Relaxed structures from a DFT study of Si on La's site in La2O3 (P-3m1)

They can include metastable forms and reference structures, such as a clean host or a free molecule. Learned potentials proposed many of the starting structures, and made any amorphous part.

A periodic cell (La23O36Si, charge +1), relaxed in r2SCAN:
60
Lattice="7.8705 0 -6.1266 -3.9353 6.8161 -6.1266 3.9353 6.8161 6.1266" pbc="T T T"
O 5.915 5.82 -8.443
O 1.893 5.839 -8.3
O 3.937 9.089 -8.198
La 3.923 4.578 -7.641
La 5.896 7.884 -7.435
La 1.914 7.991 -7.439
O 5.674 3.711 -6.276
O 7.72 13.275 -6.281
O 2.033 3.46 -6.151
O 7.802 6.612 -6.061
O 3.955 6.816 -6.129
O -0.141 6.975 -6.066
O 1.958 10.2 -6.129
O 5.894 10.237 -6.13
La 4.034 2.34 -4.683
La -2.069 5.733 -4.687
La 5.963 5.557 -4.592
La 1.952 5.659 -4.569
La -0.136 9.093 -4.595
La 7.898 9.085 -4.57
La 5.981 12.61 -4.594
La 3.939 9.087 -4.543
O 6.468 1.491 -4.08
O 7.897 3.875 -4.085
O -2.56 8.255 -4.085
O -0.073 4.557 -4.045
O 5.907 7.917 -3.981
O 1.942 7.97 -3.979
O 3.963 11.379 -3.983
O 3.938 4.571 -3.926
O 7.853 11.351 -3.932
Si 7.873 2.27 -3.747
O 4.052 2.194 -2.316
O 9.709 5.617 -2.319
O 0.001 2.274 -2.204
O 1.913 5.677 -2.182
O 6.085 5.665 -2.17
O -0.1 8.934 -2.176
O 7.905 9.043 -2.185
O 1.994 12.544 -2.185
O 3.938 9.093 -2.126
La 2 1.22 -1.545
La -0.089 4.53 -1.544
La 3.975 4.542 -1.511
La 1.957 7.921 -1.537
La 9.899 7.881 -1.542
La 5.938 7.956 -1.543
La -0.024 11.327 -1.517
La 3.917 11.391 -1.538
La 7.934 4.572 -1.306
O 2.348 3.457 -0.147
O 3.959 6.743 -0.035
O 1.895 10.245 -0.034
O 8.081 6.861 0.065
La 1.973 5.562 1.443
La 3.937 9.089 1.47
La 5.888 5.709 1.558
O 1.996 7.882 2.081
O 5.95 8.013 2.083
O 3.955 4.528 2.194

A periodic cell (La23O36Si, charge -1), relaxed in r2SCAN:
60
Lattice="7.8705 0 -6.1266 -3.9353 6.8161 -6.1266 3.9353 6.8161 6.1266" pbc="T T T"
O 5.904 5.879 -8.436
O 1.913 5.694 -8.262
La 3.942 4.573 -7.652
La 1.838 7.961 -7.687
La 5.887 8.034 -7.626
O 3.85 9.067 -7.423
O 5.677 3.726 -6.327
O 7.883 6.694 -6.066
O -0.121 6.945 -6.061
O 6.131 10.223 -6.142
O 4.048 6.56 -5.978
Si 8.59 2.723 -4.988
La 5.905 5.576 -4.668
La -2.02 5.815 -4.671
La 3.993 9.005 -4.733
La 3.92 2.269 -4.594
La 1.99 5.642 -4.632
La 0.074 9.146 -4.633
La 7.904 9.098 -4.587
La 5.961 12.546 -4.61
O 3.999 11.281 -4.062
O 8.142 4.061 -3.983
O -0.075 4.598 -4.027
O 2.035 7.932 -4.026
O 5.94 7.914 -3.991
O -2.276 8.442 -4.029
O 5.754 1.098 -3.885
O 3.927 4.512 -3.889
O 7.916 11.364 -3.934
O 0 2.33 -2.266
O 1.917 5.649 -2.19
O 6.011 5.612 -2.23
O 0.027 8.972 -2.232
O 3.971 9.031 -2.197
O 2.065 12.493 -2.209
O 3.817 2.296 -2.122
O 9.795 5.753 -2.149
O 7.899 9.044 -2.139
La 3.939 11.281 -1.562
La 1.875 1.101 -1.509
La 7.934 4.547 -1.459
La -0.11 4.577 -1.543
La 3.946 4.575 -1.498
La 2.004 7.912 -1.549
La 5.958 7.908 -1.547
La 0.029 11.327 -1.496
La 9.929 8.03 -1.389
O 1.984 10.175 -0.072
O 0.069 13.268 -0.133
O 3.918 6.772 -0.048
O 7.86 6.789 -0.014
O 5.865 10.231 0.002
O 5.642 3.56 0.089
O 2.063 3.513 0.209
La 5.936 5.661 1.509
La 3.934 9.138 1.473
La 2.021 5.739 1.574
O 5.879 7.954 2.141
O 2.002 7.989 2.203
O 3.945 4.598 2.25

A periodic cell (La23O36Si, atomic moments summing to 0.5 μB), relaxed in r2SCAN:
60
Lattice="7.8705 0 -6.1266 -3.9353 6.8161 -6.1266 3.9353 6.8161 6.1266" pbc="T T T"
O 5.906 5.826 -8.437
O 1.899 5.834 -8.331
O 3.932 9.092 -8.198
La 3.931 4.601 -7.626
La 5.902 7.896 -7.417
La 1.915 7.989 -7.45
O 5.691 3.751 -6.261
O 3.913 6.855 -6.156
O 7.776 13.248 -6.243
O 2.02 3.5 -6.137
O 7.795 6.675 -6.13
O -0.123 6.967 -6.082
O 1.927 10.165 -6.107
O 5.883 10.245 -6.119
La 4.046 2.357 -4.694
La -2.071 5.723 -4.678
La 1.955 5.664 -4.564
La -0.135 9.101 -4.604
La 3.911 9.114 -4.574
La 5.988 12.564 -4.63
La 6.009 5.582 -4.541
La 7.899 9.027 -4.531
O 6.462 1.474 -4.093
O 7.907 3.858 -4.078
O -2.552 8.231 -4.076
O -0.07 4.564 -4.022
O 5.849 7.938 -3.977
O 1.935 7.964 -3.965
O 3.95 11.392 -3.986
O 3.929 4.564 -3.928
O 7.863 11.331 -3.93
Si 7.874 2.245 -3.749
O 4.045 2.189 -2.332
O 9.865 5.582 -2.256
O 0.008 2.269 -2.2
O 1.898 5.675 -2.175
O -0.1 8.942 -2.186
O 2.004 12.54 -2.207
O 5.945 5.63 -2.087
O 3.941 9.105 -2.142
O 7.905 9.097 -2.145
La 5.945 7.935 -1.554
La 9.884 7.858 -1.565
La 3.931 11.39 -1.553
La 2 1.21 -1.549
La -0.105 4.532 -1.527
La 3.924 4.527 -1.494
La 1.961 7.922 -1.528
La 0.025 11.302 -1.508
La 7.938 4.627 -1.412
O 2.317 3.397 -0.158
O 3.934 6.79 -0.03
O 8.084 6.834 0.014
O 1.93 10.227 -0.033
La 1.924 5.595 1.497
La 5.877 5.702 1.523
La 3.955 9.098 1.454
O 2.05 7.908 2.108
O 5.968 8.01 2.065
O 3.963 4.523 2.171

A periodic cell (La23O36Si, charge -1), relaxed in r2SCAN:
60
Lattice="7.8705 0 -6.1266 -3.9353 6.8161 -6.1266 3.9353 6.8161 6.1266" pbc="T T T"
O 5.316 8.253 -10.045
O 1.882 5.804 -8.353
O 5.944 5.768 -8.385
La 3.898 4.543 -7.64
La 5.871 7.913 -7.588
La 1.952 7.998 -7.592
O 3.935 9.088 -7.32
O 5.552 3.644 -6.228
O 3.955 6.539 -6.049
O 7.824 6.566 -6.037
O -0.193 6.977 -6.041
O 6.13 10.383 -6.05
La 5.878 5.577 -4.66
La 3.934 9.088 -4.718
La -0.081 9.16 -4.662
La 6.009 12.526 -4.661
La 4.054 2.283 -4.639
Si 7.874 2.271 -4.645
La 1.952 5.661 -4.618
La -2.038 5.777 -4.641
La 7.896 9.087 -4.618
O -0.069 4.549 -4.055
O 5.881 7.946 -4.048
O 1.973 7.977 -4.045
O 3.952 11.344 -4.049
O 6.459 1.496 -3.917
O 7.909 3.887 -3.919
O 3.889 4.515 -3.907
O 7.92 11.333 -3.903
O 3.989 2.192 -2.259
O 0 2.273 -2.322
O 9.745 5.675 -2.261
O 1.878 5.695 -2.217
O 6.056 5.692 -2.226
O -0.067 8.944 -2.226
O 7.904 9.002 -2.216
O 3.935 9.088 -2.215
O 2.025 12.565 -2.222
La 1.98 7.938 -1.578
La 5.908 7.97 -1.582
La 3.917 11.357 -1.583
La 1.937 1.204 -1.501
La -0.044 4.484 -1.5
La 7.92 4.536 -1.463
La 3.955 4.576 -1.516
La 9.913 7.943 -1.498
La 0.018 11.324 -1.52
O 2.347 3.593 -0.11
O 3.99 6.812 -0.122
O 1.939 10.184 -0.122
O 5.88 10.272 -0.121
O -0.025 13.203 -0.102
O 5.652 3.524 0.074
O 8.112 6.901 0.088
La 3.937 9.09 1.424
La 1.919 5.57 1.485
La 5.893 5.702 1.506
O 2 7.891 2.068
O 5.94 8.01 2.068
O 3.935 4.596 2.217

A periodic cell (La47O72Si, charge +1), relaxed in r2SCAN:
120
Lattice="-11.8058 -6.8161 0 0 -13.6322 0 -7.8705 0 12.2532" pbc="T T T"
O -5.933 -17.038 0.003
O -7.897 -13.667 0.007
O -9.854 -10.187 0.007
O -5.862 -10.234 0.009
O -3.926 -6.847 0.004
O -1.95 -3.389 0.002
O -11.808 -13.857 0.115
O -3.744 -13.526 0.115
O -8.064 -6.708 0.115
La -9.836 -14.868 1.48
La -5.886 -14.761 1.517
La -11.807 -11.383 1.516
La -7.872 -11.364 1.502
La -3.855 -11.314 1.48
La -1.963 -8.058 1.476
La -9.923 -7.909 1.481
La -5.921 -7.947 1.518
La -7.963 -4.5 1.475
La -3.937 -4.547 1.493
La -1.882 -1.084 1.476
O -11.798 -16.562 2.071
O -9.835 -12.544 2.137
O -5.868 -12.474 2.139
O -1.407 -12.166 2.073
O -7.912 -9.073 2.139
O -5.94 -5.659 2.134
O -1.972 -5.727 2.135
O -10.41 -5.364 2.071
O -3.896 -2.256 2.135
O -7.839 -15.891 2.222
O -11.808 -9.127 2.221
O -3.966 -9.073 2.222
Si -11.807 -18.18 2.397
O -13.684 -14.828 3.897
O -9.922 -14.826 3.902
O -7.872 -11.363 3.93
O -3.85 -11.408 3.902
O -9.845 -7.857 3.903
O -13.771 -7.848 3.897
O -7.967 -4.598 3.896
O -3.937 -4.547 3.92
O -5.883 -14.758 3.954
O -11.806 -11.386 3.953
O -5.925 -7.945 3.954
O -11.807 -18.179 4.078
La -7.869 -15.915 4.617
La -13.784 -12.526 4.569
La -9.832 -12.525 4.575
La -5.886 -12.479 4.578
La -11.815 -9.089 4.618
La -7.898 -9.085 4.578
La -3.931 -9.086 4.618
La -5.923 -5.662 4.569
La -3.908 -2.27 4.57
La -13.81 -19.331 4.784
La -11.804 -15.869 4.784
La -9.808 -5.704 4.784
O -15.704 -20.424 6.116
O -13.769 -17.043 6.121
O -15.695 -13.652 6.058
O -11.803 -13.681 6.116
O -7.904 -13.661 6.075
O -13.784 -10.178 6.058
O -9.848 -10.188 6.077
O -5.867 -10.241 6.076
O -11.811 -6.813 6.121
O -7.913 -6.798 6.116
O -9.842 -3.417 6.12
O -5.942 -3.445 6.057
La -15.741 -11.364 7.592
La -11.794 -11.366 7.63
La -7.872 -11.364 7.63
La -5.914 -7.965 7.629
La -5.909 -1.128 7.627
La -15.767 -18.172 7.668
La -9.821 -14.755 7.667
La -13.773 -14.748 7.672
La -13.797 -7.964 7.672
La -9.835 -7.98 7.667
La -7.852 -4.562 7.671
La -11.808 -4.548 7.691
O -15.734 -15.886 8.275
O -11.805 -15.915 8.285
O -13.784 -12.47 8.269
O -9.823 -12.479 8.283
O -5.931 -12.496 8.283
O -15.764 -9.114 8.268
O -11.831 -9.093 8.276
O -7.863 -9.117 8.282
O -13.771 -5.678 8.286
O -9.847 -5.681 8.285
O -5.873 -5.689 8.268
O -7.859 -2.295 8.275
O -17.74 -14.756 10.041
O -11.805 -11.396 10.041
O -17.683 -7.937 10.039
O -15.747 -18.21 10.054
O -9.865 -14.753 10.053
O -13.694 -14.712 10.116
O -15.741 -11.362 10.086
O -7.872 -11.363 10.127
O -13.868 -7.915 10.117
O -9.812 -7.942 10.053
O -7.86 -4.647 10.116
O -11.808 -4.547 10.116
La -15.729 -15.893 10.738
La -17.673 -12.536 10.736
La -13.76 -12.449 10.737
La -15.795 -9.104 10.737
La -11.825 -9.086 10.739
La -7.867 -2.293 10.738
La -17.732 -19.305 10.789
La -11.773 -15.903 10.754
La -9.819 -12.486 10.788
La -7.871 -9.114 10.787
La -13.797 -5.656 10.755
La -9.853 -5.713 10.755
O -7.883 -0.363 12.15
O -17.391 -16.87 12.152
O -10.147 -10.038 12.15

A periodic cell (La47O72Si, charge -1), relaxed in r2SCAN:
120
Lattice="-11.8058 -6.8161 0 0 -13.6322 0 -7.8705 0 12.2532" pbc="T T T"
O -7.893 -13.641 0.019
O -3.922 -13.644 0.018
O -5.971 -10.181 0.003
O -3.936 -6.806 0.02
O -5.923 -3.421 0.047
O -11.805 -13.759 0.128
O -7.998 -6.712 0.134
O -9.707 -16.961 0.227
Si -11.064 -17.738 1.155
La -9.758 -14.716 1.532
La -5.829 -14.737 1.538
La -11.813 -11.367 1.526
La -7.861 -11.297 1.525
La -3.871 -11.325 1.546
La -1.942 -8.039 1.489
La -5.921 -7.938 1.534
La -9.924 -7.839 1.501
La -3.897 -4.57 1.516
La -7.789 -4.493 1.534
La -1.917 -1.091 1.543
O -11.533 -16.381 2.114
O -10.133 -5.192 2.125
O -7.794 -15.851 2.216
O -9.814 -12.452 2.187
O -5.897 -12.457 2.167
O -11.775 -9.12 2.225
O -7.939 -9.032 2.17
O -3.961 -9.034 2.219
O -5.869 -5.681 2.198
O -1.955 -5.731 2.174
O -3.894 -2.291 2.177
O -2.105 -12.568 2.278
O -13.654 -14.851 3.885
O -9.839 -14.735 3.928
O -9.866 -7.784 3.902
O -7.855 -4.552 3.935
O -5.837 -14.736 3.976
O -11.802 -11.391 3.968
O -7.862 -11.305 3.982
O -3.969 -11.306 3.998
O -13.753 -7.991 4.006
O -5.948 -7.934 3.976
O -3.903 -4.57 3.966
La -13.846 -19.344 4.603
La -7.833 -15.876 4.644
La -13.74 -12.545 4.61
La -9.825 -12.473 4.635
La -5.901 -12.475 4.62
La -7.923 -9.017 4.609
La -5.883 -5.67 4.64
La -3.905 -2.305 4.627
La -11.738 -15.903 4.664
La -11.79 -9.096 4.653
La -3.93 -9.048 4.651
La -9.832 -5.584 4.671
O -11.86 -18.177 4.875
O -15.741 -20.426 6.137
O -15.684 -13.653 6.09
O -11.798 -13.664 6.111
O -7.865 -13.629 6.101
O -13.769 -10.271 6.14
O -9.857 -10.166 6.085
O -7.911 -6.789 6.128
O -5.893 -3.43 6.1
O -9.611 -3.281 6.126
O -5.907 -10.168 6.197
O -14.025 -16.869 6.276
O -11.821 -7.059 6.273
La -15.719 -11.381 7.643
La -7.879 -11.34 7.636
La -13.767 -7.948 7.647
La -9.906 -7.936 7.648
La -11.867 -4.55 7.553
La -7.867 -4.535 7.648
La -5.871 -1.117 7.645
La -15.781 -18.12 7.659
La -13.796 -14.803 7.665
La -9.799 -14.758 7.667
La -11.81 -11.387 7.689
La -5.963 -7.984 7.684
O -9.893 -5.62 8.241
O -11.784 -15.929 8.26
O -13.771 -12.509 8.338
O -9.83 -12.484 8.297
O -5.931 -12.495 8.299
O -15.742 -9.126 8.287
O -7.919 -9.082 8.32
O -5.882 -5.707 8.298
O -13.8 -5.643 8.287
O -7.824 -2.269 8.321
O -15.797 -15.851 8.406
O -11.848 -9.143 8.356
O -7.891 -11.36 10.021
O -15.805 -18.158 10.143
O -13.757 -14.785 10.13
O -9.849 -14.737 10.091
O -15.741 -11.383 10.1
O -11.786 -11.42 10.134
O -17.666 -7.936 10.063
O -13.865 -7.887 10.111
O -9.864 -7.901 10.061
O -7.875 -4.639 10.087
O -11.846 -4.534 10.095
O -17.78 -14.805 10.166
La -11.774 -15.898 10.744
La -17.704 -12.519 10.748
La -15.767 -9.117 10.746
La -9.893 -5.663 10.731
La -13.806 -5.638 10.74
La -17.779 -19.344 10.778
La -15.742 -15.872 10.783
La -13.75 -12.503 10.778
La -11.857 -9.078 10.765
La -7.987 -9.116 10.791
La -7.859 -2.306 10.753
La -9.781 -12.473 10.863
O -17.716 -10.228 12.235
O -10.159 -9.956 12.164
O -9.833 -3.475 12.234
O -7.823 -0.408 12.171

A periodic cell (La47O72Si, charge -1), relaxed in r2SCAN:
120
Lattice="-11.8058 -6.8161 0 0 -13.6322 0 -7.8705 0 12.2532" pbc="T T T"
O -5.905 -17.027 0.017
O -3.944 -6.823 0.016
O -1.957 -3.412 0.017
O -11.827 -13.867 0.168
O -3.719 -13.534 0.169
O -8.063 -6.678 0.169
Si -11.806 -18.177 1.506
La -9.846 -14.886 1.518
La -5.856 -14.747 1.532
La -11.81 -11.41 1.532
La -7.869 -11.36 1.516
La -3.829 -11.309 1.517
La -1.982 -8.054 1.509
La -9.935 -7.887 1.517
La -5.942 -7.924 1.532
La -7.952 -4.481 1.511
La -3.935 -4.543 1.501
La -1.869 -1.099 1.51
O -13.209 -18.977 2.21
O -11.797 -16.56 2.209
O -7.805 -15.857 2.241
O -9.824 -12.548 2.152
O -5.864 -12.459 2.151
O -11.795 -9.168 2.243
O -7.92 -9.075 2.152
O -4.007 -9.057 2.241
O -1.982 -5.722 2.158
O -5.931 -5.646 2.158
O -10.411 -5.36 2.21
O -3.89 -2.263 2.159
O -13.711 -14.818 3.908
O -9.9 -14.823 3.917
O -3.857 -11.388 3.916
O -13.76 -7.874 3.91
O -9.853 -7.87 3.917
O -7.943 -4.574 3.909
O -3.934 -4.544 3.937
O -5.842 -14.729 3.961
O -11.8 -11.432 3.961
O -7.869 -11.36 3.959
O -5.966 -7.922 3.962
La -13.784 -12.531 4.597
La -9.829 -12.54 4.597
La -5.868 -12.468 4.598
La -7.913 -9.073 4.598
La -5.924 -5.655 4.597
La -3.898 -2.265 4.598
La -13.761 -19.31 4.689
La -11.81 -15.915 4.69
La -7.837 -15.893 4.652
La -11.81 -9.121 4.654
La -3.96 -9.068 4.652
La -9.847 -5.67 4.689
O -11.806 -18.176 5.018
O -15.71 -20.419 6.129
O -11.795 -13.672 6.128
O -7.871 -13.669 6.095
O -13.791 -10.199 6.063
O -9.868 -10.205 6.094
O -5.869 -10.209 6.096
O -7.911 -6.804 6.129
O -3.901 -6.815 6.065
O -5.914 -3.437 6.061
O -14.019 -16.873 6.221
O -11.827 -7.112 6.224
O -9.568 -3.279 6.221
La -15.74 -11.36 7.615
La -7.871 -11.361 7.616
La -11.805 -4.544 7.592
La -15.753 -18.128 7.665
La -13.773 -14.778 7.659
La -9.788 -14.781 7.665
La -11.782 -11.402 7.669
La -13.766 -7.952 7.659
La -9.872 -7.987 7.664
La -5.95 -7.953 7.668
La -7.873 -4.538 7.658
La -5.878 -1.094 7.669
O -11.786 -15.941 8.27
O -13.788 -12.474 8.294
O -9.814 -12.492 8.29
O -5.918 -12.476 8.29
O -15.754 -9.113 8.294
O -7.878 -9.112 8.289
O -9.876 -5.675 8.27
O -5.873 -5.68 8.292
O -13.749 -5.648 8.27
O -15.771 -15.836 8.35
O -11.847 -9.15 8.351
O -7.795 -2.279 8.35
O -7.87 -11.36 10.004
O -15.755 -18.187 10.085
O -17.788 -14.76 10.098
O -13.665 -14.719 10.13
O -9.841 -14.748 10.085
O -15.74 -11.36 10.084
O -11.774 -11.433 10.1
O -9.819 -7.957 10.084
O -17.663 -7.888 10.099
O -13.869 -7.884 10.129
O -7.88 -4.663 10.128
O -11.807 -4.544 10.124
La -11.747 -15.914 10.748
La -9.876 -5.723 10.747
La -13.794 -5.625 10.748
La -17.759 -19.257 10.841
La -15.721 -15.857 10.76
La -17.678 -12.529 10.755
La -13.759 -12.455 10.758
La -9.766 -12.478 10.841
La -7.891 -9.159 10.839
La -15.784 -9.097 10.758
La -11.854 -9.093 10.761
La -7.844 -2.314 10.76
O -17.31 -16.814 12.231
O -15.724 -13.627 12.238
O -17.712 -10.242 12.238
O -13.786 -10.212 12.237
O -10.231 -9.993 12.231
O -7.873 -0.46 12.233

A periodic cell (La23O36Si, charge -1), relaxed in r2SCAN:
60
Lattice="7.8705 0 -6.1266 -3.9353 6.8161 -6.1266 3.9353 6.8161 6.1266" pbc="T T T"
O 3.942 9.228 -8.586
O 1.91 5.748 -8.317
O 5.924 5.696 -8.288
La 3.909 4.537 -7.623
La 2.042 7.997 -7.646
La 5.861 7.951 -7.608
O 5.573 3.599 -6.212
O 7.822 6.916 -6.168
O 3.905 6.978 -6.226
O 2.02 10.121 -6.174
O 5.852 10.168 -6.161
O 1.936 3.454 -6.146
O -0.103 6.858 -6.047
La 5.966 12.475 -4.653
La 4.04 2.301 -4.647
La -2.04 5.646 -4.617
La 1.887 5.671 -4.55
La 5.903 5.68 -4.579
La 7.864 9.015 -4.561
La -0.089 9.08 -4.649
La 3.888 9.107 -4.613
Si 7.897 2.035 -4.213
O 6.356 1.151 -4.039
O -2.392 7.95 -3.997
O 1.927 7.937 -3.951
O 3.946 11.373 -3.984
O -0.033 4.531 -3.909
O 3.887 4.578 -3.94
O 7.888 4.965 -3.868
O 5.845 7.955 -3.928
O 7.848 11.278 -3.901
O 4.045 2.204 -2.293
O -0.093 9.02 -2.261
O 3.892 9.117 -2.161
O 2.021 12.548 -2.229
O 0.026 2.281 -2.139
O 1.893 5.672 -2.111
O 5.902 5.727 -2.063
O 9.915 5.723 -2.148
O 7.873 9.018 -2.133
La 7.919 4.635 -1.564
La 1.99 1.181 -1.46
La 3.935 4.524 -1.514
La 1.906 7.951 -1.511
La 5.859 7.997 -1.495
La 0.05 11.344 -1.538
La 3.928 11.386 -1.536
La -0.051 4.503 -1.377
La 9.903 7.973 -1.41
O 2.392 3.411 -0.142
O 0.057 13.224 -0.071
O 3.928 6.893 0.027
O 1.921 10.207 -0.022
O 8.012 6.871 0.097
La 2.023 5.696 1.534
La 5.939 5.733 1.503
La 3.946 9.094 1.527
O 4.007 4.542 2.141
O 5.944 8.008 2.133
O 2 7.963 2.213

A periodic cell (La23O36Si, charge +1), relaxed in HSE06:
60
Lattice="7.8705 0 -6.1266 -3.9353 6.8161 -6.1266 3.9353 6.8161 6.1266" pbc="T T T"
O 5.907 5.822 -8.438
O 1.89 5.841 -8.309
O 3.939 9.089 -8.183
La 3.914 4.574 -7.641
La 5.896 7.892 -7.443
La 1.92 7.994 -7.446
O 5.639 3.736 -6.289
O 7.714 13.242 -6.288
O 2.031 3.463 -6.158
O 7.789 6.601 -6.06
O 3.955 6.828 -6.14
O -0.143 6.995 -6.06
O 1.971 10.201 -6.139
O 5.886 10.231 -6.139
La 4.026 2.339 -4.677
La -2.067 5.727 -4.674
La 5.949 5.556 -4.593
La 1.947 5.66 -4.561
La -0.123 9.109 -4.594
La 7.897 9.077 -4.559
La 5.984 12.596 -4.596
La 3.939 9.086 -4.542
O 6.463 1.486 -4.065
O 7.898 3.882 -4.07
O -2.552 8.262 -4.069
O -0.071 4.548 -4.036
O 5.902 7.918 -3.98
O 1.946 7.968 -3.982
O 3.962 11.373 -3.984
O 3.932 4.568 -3.926
O 7.853 11.344 -3.928
Si 7.871 2.272 -3.735
O 4.055 2.199 -2.313
O 9.714 5.611 -2.314
O 0.003 2.272 -2.192
O 1.909 5.684 -2.186
O 6.086 5.665 -2.18
O -0.097 8.943 -2.181
O 7.896 9.034 -2.186
O 2.001 12.545 -2.184
O 3.936 9.091 -2.141
La -0.099 4.539 -1.55
La 1.954 7.928 -1.558
La 5.93 7.948 -1.558
La 9.894 7.867 -1.551
La 3.924 11.389 -1.555
La 2.016 1.223 -1.547
La 3.975 4.549 -1.515
La -0.017 11.329 -1.511
La 7.934 4.564 -1.316
O 2.388 3.471 -0.162
O 3.963 6.737 -0.039
O 1.888 10.244 -0.037
O 8.097 6.854 0.064
La 1.983 5.567 1.45
La 3.936 9.086 1.483
La 5.897 5.71 1.569
O 1.998 7.885 2.091
O 5.946 8.009 2.096
O 3.961 4.534 2.202

A periodic cell (La23O36Si, charge -1), relaxed in HSE06:
60
Lattice="7.8705 0 -6.1266 -3.9353 6.8161 -6.1266 3.9353 6.8161 6.1266" pbc="T T T"
O 5.907 5.885 -8.435
O 1.91 5.686 -8.258
La 1.832 7.955 -7.686
La 3.946 4.569 -7.647
La 5.894 8.05 -7.638
O 3.85 9.07 -7.425
O 5.663 3.728 -6.329
O 7.878 6.685 -6.064
O 6.137 10.222 -6.144
O 4.05 6.552 -5.975
O -0.135 6.954 -6.042
La 5.894 5.578 -4.681
La -2.019 5.81 -4.663
La 3.992 9.004 -4.726
La 3.9 2.262 -4.582
La 1.985 5.644 -4.619
La 7.905 9.098 -4.589
La 0.081 9.159 -4.627
La 5.953 12.534 -4.599
O 3.995 11.273 -4.055
O 8.166 4.069 -4.002
O -0.072 4.592 -4.018
O 2.04 7.931 -4.022
O 5.936 7.919 -3.998
O -2.253 8.458 -4.041
O 5.692 1.062 -3.866
O 3.925 4.511 -3.889
O 7.916 11.364 -3.928
O -0.002 2.328 -2.257
O 6.008 5.611 -2.249
O 1.921 5.653 -2.187
O 9.792 5.75 -2.162
O 0.037 8.983 -2.232
O 3.976 9.028 -2.2
O 7.892 9.043 -2.154
O 2.072 12.49 -2.202
O 3.814 2.299 -2.116
La 2.008 7.917 -1.554
La 5.957 7.904 -1.564
La 3.944 11.27 -1.568
La 1.881 1.098 -1.505
La 7.932 4.55 -1.479
La -0.105 4.584 -1.544
La 3.954 4.581 -1.502
La 0.026 11.337 -1.487
La 9.917 8.026 -1.411
O 3.92 6.767 -0.05
O 1.983 10.174 -0.072
O 0.065 13.255 -0.129
O 7.852 6.783 -0.017
O 5.862 10.235 0.005
O 5.631 3.572 0.093
O 2.095 3.53 0.21
Si 0.751 2.736 1.124
La 5.939 5.66 1.52
La 3.935 9.137 1.482
La 2.031 5.737 1.569
O 5.869 7.948 2.154
O 2.004 7.989 2.189
O 3.955 4.607 2.26

A periodic cell (La23O36Si, net moment 1 μB), relaxed in HSE06:
60
Lattice="7.8705 0 -6.1266 -3.9353 6.8161 -6.1266 3.9353 6.8161 6.1266" pbc="T T T"
O 5.897 5.831 -8.434
O 1.897 5.837 -8.341
O 3.935 9.1 -8.186
La 3.924 4.602 -7.632
La 1.925 7.989 -7.454
La 5.905 7.903 -7.425
O 5.668 3.769 -6.271
O 3.91 6.863 -6.165
O 7.782 13.228 -6.246
O 2.02 3.503 -6.141
O 7.786 6.667 -6.124
O -0.124 6.981 -6.077
O 1.931 10.157 -6.104
O 5.879 10.241 -6.121
La 4.039 2.356 -4.686
La -2.076 5.722 -4.671
La 1.949 5.66 -4.556
La -0.123 9.113 -4.601
La 3.907 9.111 -4.572
La 5.994 12.552 -4.629
La 6.004 5.581 -4.543
La 7.893 9.015 -4.522
O 6.468 1.479 -4.078
O 7.911 3.864 -4.062
O -2.547 8.243 -4.056
O -0.073 4.557 -4.017
O 5.846 7.929 -3.982
O 1.937 7.958 -3.96
O 3.951 11.385 -3.988
O 3.93 4.564 -3.928
O 7.863 11.322 -3.927
Si 7.877 2.252 -3.732
O 4.053 2.189 -2.331
O 9.872 5.575 -2.258
O 0.002 2.264 -2.191
O 1.9 5.675 -2.175
O -0.099 8.95 -2.189
O 3.942 9.103 -2.152
O 2.008 12.542 -2.21
O 5.947 5.624 -2.094
O 7.892 9.094 -2.148
La 2.009 1.216 -1.551
La 5.941 7.923 -1.571
La 9.867 7.851 -1.575
La 3.935 11.39 -1.565
La -0.112 4.535 -1.536
La 3.927 4.527 -1.502
La 1.961 7.925 -1.537
La 0.028 11.307 -1.509
La 7.943 4.634 -1.423
O 2.342 3.406 -0.172
O 3.932 6.79 -0.036
O 8.1 6.826 0.014
O 1.927 10.226 -0.039
La 1.928 5.604 1.502
La 5.883 5.703 1.533
La 3.951 9.096 1.464
O 2.043 7.907 2.113
O 5.961 8.008 2.069
O 3.964 4.53 2.172

A periodic cell (La23O36Si, charge +1), relaxed in DD-RSH-CAM:
60
Lattice="7.8705 0 -6.1266 -3.9353 6.8161 -6.1266 3.9353 6.8161 6.1266" pbc="T T T"
O 5.911 5.82 -8.454
O 1.881 5.836 -8.307
O 3.937 9.089 -8.181
La 3.919 4.573 -7.64
La 5.892 7.89 -7.453
La 1.919 7.994 -7.456
O 5.64 3.753 -6.273
O 7.701 13.23 -6.277
O 2.035 3.466 -6.156
O 7.785 6.587 -6.062
O 3.956 6.831 -6.138
O -0.154 7.003 -6.062
O 1.971 10.194 -6.136
O 5.88 10.233 -6.137
La 4.028 2.348 -4.677
La -2.078 5.724 -4.678
La 5.957 5.566 -4.589
La 1.948 5.66 -4.559
La -0.124 9.098 -4.591
La 3.938 9.085 -4.551
La 7.901 9.08 -4.56
La 5.978 12.6 -4.588
O 7.896 3.869 -4.051
O -2.562 8.266 -4.051
O 6.475 1.493 -4.046
O -0.076 4.553 -4.036
O 5.906 7.928 -3.978
O 1.949 7.963 -3.976
O 3.956 11.371 -3.979
O 3.932 4.574 -3.925
O 7.851 11.341 -3.927
Si 7.873 2.271 -3.717
O 4.052 2.197 -2.326
O 9.715 5.615 -2.326
O 0 2.274 -2.191
O 1.904 5.686 -2.19
O 6.085 5.676 -2.181
O -0.092 8.931 -2.183
O 7.902 9.029 -2.193
O 2.007 12.548 -2.19
O 3.936 9.088 -2.149
La 2.025 1.227 -1.562
La -0.108 4.549 -1.562
La 1.956 7.931 -1.561
La 9.892 7.855 -1.559
La 5.931 7.951 -1.564
La 3.923 11.381 -1.562
La 3.973 4.546 -1.512
La -0.015 11.325 -1.514
La 7.932 4.566 -1.326
O 2.4 3.465 -0.148
O 3.961 6.735 -0.035
O 1.888 10.247 -0.035
O 8.113 6.857 0.066
La 1.984 5.561 1.45
La 3.937 9.089 1.489
La 5.895 5.708 1.569
O 2.001 7.881 2.091
O 5.948 8.013 2.091
O 3.963 4.533 2.199
